Computed properties of Sc4ZrRh (P4/mmm)

Sc4ZrRh was built from Hf4ZrRh (P4/mmm) by replacing Hf by Sc.

The geometry is from r2SCAN (our DFT code, 500 eV cutoff) under symmetry constraints. Values from the hybrid HSE06 (our DFT code) follow a separate relaxation.

Computing times, on virtual CPUs of a shared AMD EPYC server
Method | k-points | One run
r2SCAN (our DFT code) | 12×12×3 | 43 s on 1 CPU
r2SCAN+SOC (our DFT code) | 12×12×3 | 52 s on 2 CPUs
TM (VASP) | 12×12×3 | not given
HSE06 (our DFT code) | 10×10×3 | 48 s on 4 CPUs
HISS (our DFT code) | 10×10×3 | 50 s on 4 CPUs
PBEsol+DMFT (w2dynamics) | 10×10×4 | not given
One run is the wall time to compute the 6-atom cell from scratch, at fixed geometry with those k-points, plus any analysis of its bands, orbitals and charges, which differs between methods. DMFT's k-points and times are for primitive cells, which can have fewer atoms, and one run covers its bands and all the iterations of its loop.

The plasma energy is the unscreened one, from the bands' slopes on the Fermi surface, which was sampled on a fine grid of its own, and not on the k-mesh. It is not the plasmon's energy, which is shifted by transitions between bands. Among metals that have been measured, Drude fits to optical data mostly come within 10% of such values for simple and noble metals. They are up to about 40% lower for transition metals and their compounds, and lower still for strongly correlated ones. The mean over directions is a root mean square, and can be far from the value in any one direction: here the values in the basal plane and along c differ by a factor of up to 1.7. The resistivity is only the part that phonons cause in a perfect, ordered crystal, by the Boltzmann equation with harmonic phonons and no thermal expansion. In tests, half of 74 compounds measured 1.1 to 2 times r2SCAN's value, or 1.2 to 2.1 times PBEsol's, in part from their defects. A quarter measured more, carbides often several times as much, and a few about a third less than was computed. With a mean free path under about 3 nm a real metal's resistivity begins to saturate. That is left out, and may be why PBEsol puts titanium's and vanadium's about 25% high. Vanadium's is 60% high in r2SCAN, which makes its coupling too strong. The mean over directions is the inverse of the mean conductivity, and is near a polycrystal's value. HSE06 tends to make a metal's bands too wide and its moments too large, so a GGA is often nearer to measurement.

data_Sc4ZrRh
_symmetry_space_group_name_H-M 'P4/mmm'
_symmetry_Int_Tables_number 123
_cell_length_a 3.257
_cell_length_b 3.257
_cell_length_c 12.483
_cell_angle_alpha 90
_cell_angle_beta 90
_cell_angle_gamma 90
loop_
_atom_site_label
_atom_site_fract_x
_atom_site_fract_y
_atom_site_fract_z
Zr1 0 0 0
Rh1 0.5 0.5 0.5
Sc1 0 0 0.3763
Sc2 0.5 0.5 0.1753

Formation energy (eV/atom): r2SCAN gives −0.326, HSE06 gives −0.379
Volume per atom (Å³): r2SCAN gives 22.07, HSE06 gives 22.22
Resistivity from phonons at 300 K (mean over directions), in μΩ cm: r2SCAN gives 78.5
Drude plasma energy (mean over directions), in eV: r2SCAN gives 2.95

It has no band gap in r2SCAN, and the states at the Fermi level are mainly Sc d. It has none in HSE06 or HISS either. Dynamical mean-field theory (PBEsol+DMFT in w2dynamics; U = 4.5 eV and J = 0.67 eV on Rh d) describes the paramagnet at 600 K. Such results depend on U and J. The paramagnet is a Fermi liquid. It has a mass enhancement of 1.0 and no large unscreened d moment.

At 0 K, r2SCAN finds no imaginary vibration in a supercell of 192 atoms.